Relaxed structures: Sc2Si2O7

The amount of Cu in Sc2Si2O7 was varied, by putting it in place of one Si atom in cells of 33 and 22 atoms. In each cell the atoms and the lattice relaxed.

Sc2Si2O7 (C2/m), relaxed in SOGGA (VASP):
{"group": "C2/m", "cell": {"a": 6.475, "b": 8.493, "c": 4.696, "beta": 102.56}, "sites": [["O", "2c", 0, 0, 0.5], ["O", "4i", 0.1024, 0.5, 0.2784], ["O", "8j", 0.2368, 0.1591, 0.2121], ["Sc", "4g", 0, 0.3093, 0], ["Si", "4i", 0.2268, 0, 0.4075]]}

Cu substituting for Si in Sc2Si2O7 (C2/m), 16.7% Cu, spin-polarized, relaxed in r2SCAN (VASP):
33
Lattice="-5.4704 0 -4.6381 -4.281 4.2915 4.6301 4.281 4.2915 -4.6301" pbc="T T T"
Cu 0.099 4.292 -7.44
O -1.707 4.292 -7.237
Si -3.181 4.292 -6.57
O -3.46 2.961 -5.666
O 0.583 4.292 -5.71
O -3.46 5.622 -5.666
Sc -2.195 1.665 -4.676
Sc -2.195 6.918 -4.676
O -4.066 1.565 -3.715
O -4.066 7.018 -3.715
O -0.917 2.934 -3.607
O -0.917 5.649 -3.607
O -5.083 4.292 -3.319
O 1.385 4.292 -3.291
Si -1.182 4.292 -2.731
O -2.734 4.292 -2.309
Si -4.283 4.292 -1.894
O -6.976 4.292 -1.285
O -0.415 4.292 -1.284
O -1.322 1.348 -0.969
O -4.563 2.961 -0.978
O -4.563 5.622 -0.978
O -1.322 7.235 -0.969
Sc -0.045 2.687 0.006
Sc -0.045 5.896 0.006
Sc -3.27 1.639 0.052
Sc -3.27 6.944 0.052
O -1.948 2.955 1.008
O -1.948 5.628 1.008
O -6.261 4.292 1.376
Si -2.254 4.292 1.903
O -3.844 4.292 2.222
Si -5.366 4.292 2.769

Cu substituting for Si in Sc2Si2O7 (C2/m), 16.7% Cu, spin-polarized, relaxed in PBEsol (VASP):
33
Lattice="-5.3906 0 -4.664 -4.2083 4.3162 4.6438 4.2083 4.3162 -4.6438" pbc="T T T"
Cu 0.111 4.316 -7.49
O -1.521 4.316 -6.66
Si -3.145 4.316 -6.552
O 0.996 4.316 -5.861
O -3.497 2.954 -5.695
O -3.497 5.678 -5.695
Sc -2.193 1.68 -4.734
Sc -2.193 6.953 -4.734
O -4.056 1.565 -3.752
O -4.056 7.067 -3.752
O -0.884 2.964 -3.689
O -0.884 5.668 -3.689
O -5.051 4.316 -3.349
O 1.509 4.316 -3.35
Si -1.155 4.316 -2.788
O -2.709 4.316 -2.376
Si -4.252 4.316 -1.916
O -6.9 4.316 -1.307
O -0.393 4.316 -1.334
O -1.271 1.415 -0.959
O -4.496 2.97 -0.997
O -4.496 5.663 -0.997
O -1.271 7.217 -0.959
Sc -3.197 1.669 0.049
Sc -0.043 2.733 -0.013
Sc -0.043 5.899 -0.013
Sc -3.197 6.964 0.049
O -1.961 2.979 1.008
O -1.961 5.653 1.008
O -6.184 4.316 1.286
Si -2.308 4.316 1.914
O -3.894 4.316 2.233
Si -5.462 4.316 2.819

Cu substituting for Si in Sc2Si2O7 (C2/m), 16.7% Cu, spin-polarized, relaxed in SOGGA (VASP):
33
Lattice="-5.4353 0 -4.6457 -4.247 4.2778 4.63 4.247 4.2778 -4.63" pbc="T T T"
Cu 0.098 4.278 -7.449
O -1.724 4.278 -7.288
Si -3.188 4.278 -6.574
O -3.445 2.937 -5.665
O 0.594 4.278 -5.717
O -3.445 5.618 -5.665
Sc -2.185 1.66 -4.674
Sc -2.185 6.896 -4.674
O -4.037 1.573 -3.719
O -4.037 6.983 -3.719
O -0.906 2.908 -3.619
O -0.906 5.648 -3.619
O -5.073 4.278 -3.327
O 1.327 4.278 -3.292
Si -1.146 4.278 -2.737
O -2.709 4.278 -2.316
Si -4.265 4.278 -1.896
O -6.903 4.278 -1.28
O -0.389 4.278 -1.273
O -1.32 1.358 -0.964
O -4.533 2.938 -0.976
O -4.533 5.618 -0.976
O -1.32 7.197 -0.964
Sc -3.247 1.637 0.039
Sc -0.042 2.674 0.011
Sc -0.042 5.882 0.011
Sc -3.247 6.919 0.039
O -1.927 2.93 1.003
O -1.927 5.626 1.003
O -6.219 4.278 1.361
Si -2.214 4.278 1.902
O -3.809 4.278 2.23
Si -5.34 4.278 2.774

Cu substituting for Si in Sc2Si2O7 (C2/m), 25% Cu, spin-polarized, relaxed in r2SCAN (VASP):
22
Lattice="6.5044 0 0.0108 -2.2253 -4.2949 -4.6653 -2.2253 4.2949 -4.6653" pbc="T T T"
O -0.973 0 -7.953
Cu -3.202 0 -7.481
O 1.46 0 -7.358
Si 0.013 0 -6.617
O -2.713 0 -5.754
O -0.228 -1.33 -5.701
O -0.228 1.33 -5.701
O 2.962 -2.952 -5.625
O 2.962 2.952 -5.625
Sc 1.045 -2.626 -4.7
Sc 1.045 2.626 -4.7
Sc 4.222 -1.618 -4.595
Sc 4.222 1.618 -4.595
O -0.814 -2.733 -3.713
O -0.814 2.733 -3.713
O 2.313 -1.346 -3.621
O 2.313 1.346 -3.621
O 4.664 0 -3.286
Si 2.05 0 -2.719
O 0.505 0 -2.284
Si 5.459 0 -1.861
O 2.834 0 -1.282

Cu substituting for Si in Sc2Si2O7 (C2/m), 25% Cu, spin-polarized, relaxed in PBEsol (VASP):
22
Lattice="6.4273 0 0.0116 -2.1994 -4.2984 -4.6851 -2.1994 4.2984 -4.6851" pbc="T T T"
O -0.999 0 -7.973
Cu -3.12 0 -7.532
O 1.434 0 -7.465
Si 0.022 0 -6.643
O -2.673 0 -5.772
O -0.211 -1.336 -5.723
O -0.211 1.336 -5.723
O 2.922 -2.943 -5.635
O 2.922 2.943 -5.635
Sc 1.026 -2.619 -4.715
Sc 1.026 2.619 -4.715
Sc 4.169 -1.611 -4.618
Sc 4.169 1.611 -4.618
O -0.805 -2.709 -3.727
O -0.805 2.709 -3.727
O 2.285 -1.359 -3.637
O 2.285 1.359 -3.637
O 4.57 0 -3.291
Si 2.049 0 -2.731
O 0.496 0 -2.293
Si 5.37 0 -1.854
O 2.818 0 -1.27

Cu substituting for Si in Sc2Si2O7 (C2/m), 25% Cu, spin-polarized, relaxed in SOGGA (VASP):
22
Lattice="6.454 0 0.014 -2.2103 -4.282 -4.6728 -2.2103 4.282 -4.6728" pbc="T T T"
O -0.986 0 -7.972
Cu -3.154 0 -7.495
O 1.446 0 -7.37
Si -0.002 0 -6.622
O -2.664 0 -5.761
O -0.237 -1.34 -5.704
O -0.237 1.34 -5.704
O 2.932 -2.93 -5.622
O 2.932 2.93 -5.622
Sc 1.031 -2.613 -4.704
Sc 1.031 2.613 -4.704
Sc 4.189 -1.613 -4.602
Sc 4.189 1.613 -4.602
O -0.807 -2.714 -3.724
O -0.807 2.714 -3.724
O 2.297 -1.357 -3.633
O 2.297 1.357 -3.633
O 4.591 0 -3.287
Si 2.055 0 -2.728
O 0.499 0 -2.295
Si 5.397 0 -1.855
O 2.829 0 -1.272
